Orthorhombic BaTiO2Te from first principles

This crystal was modelled from BaTiO2S (Amm2; itself made from BaTiO3 by substitution) by replacing S by Te.

How was it computed?
GPAW relaxed the cell in PBE, with GPAW's PBE PAW data sets, plane waves to 800 eV, Gaussian smearing of 0.02 eV. That geometry also served for the hybrid PBE0 (VASP). A copy was also relaxed with the machine-learned potential SevenNet-l3i5.

Computing times, on virtual CPUs of a shared server
Method | k-points | One run
PBE (GPAW) | 6×6×6 | 3.1 min on 2 CPUs
r2SCAN (VASP) | 6×6×6 | not given
PBE0 (VASP) | 3×3×3 | not given
SevenNet-l3i5 | n/a | under 1 s on 1 CPU
One run is the wall time to compute the 5-atom cell from scratch, at fixed geometry with those k-points, plus any analysis of its bands, orbitals and charges, which differs between methods.

A machine-learned potential finds that this structure, once disturbed, distorts and gains at least 156 meV per atom. The PBE0 k-mesh misses a band edge, which was reached by a step of 0.49 eV along the PBE bands. Spin-orbit coupling is left out of the properties listed below, though the crystal holds Te.

What does the calculation predict?
Property | Method and value
Band gap (eV) | PBE gives 1.88, PBE0 gives 3.59
Formation energy (eV/atom) | PBE gives −2.120, SevenNet-l3i5 gives −2.127
Volume per atom (Å³) | PBE gives 24.84, SevenNet-l3i5 gives 25.60
Harmonic-mean electron mass (m_e) | PBE gives 0.805
Harmonic-mean hole mass (m_e) | PBE gives 0.79

In PBE the gap is indirect; the valence edge is mainly Te p and O p; the conduction edge is mainly Ti d.

What is known of its stability?
At 0 K, SevenNet-l3i5 finds it unstable, with imaginary vibration at the zone centre (down to 53i cm⁻¹).

Where are the atoms?
data_BaTiO2Te
_symmetry_space_group_name_H-M 'Amm2'
_symmetry_Int_Tables_number 38
_cell_length_a 4.943
_cell_length_b 7.055
_cell_length_c 7.122
_cell_angle_alpha 90
_cell_angle_beta 90
_cell_angle_gamma 90
loop_
_atom_site_label
_atom_site_fract_x
_atom_site_fract_y
_atom_site_fract_z
O1 0.5 0.3116 0.2543
Te1 0 0 0.43
Ti1 0.5 0 0.5986
Ba1 0 0 0.9427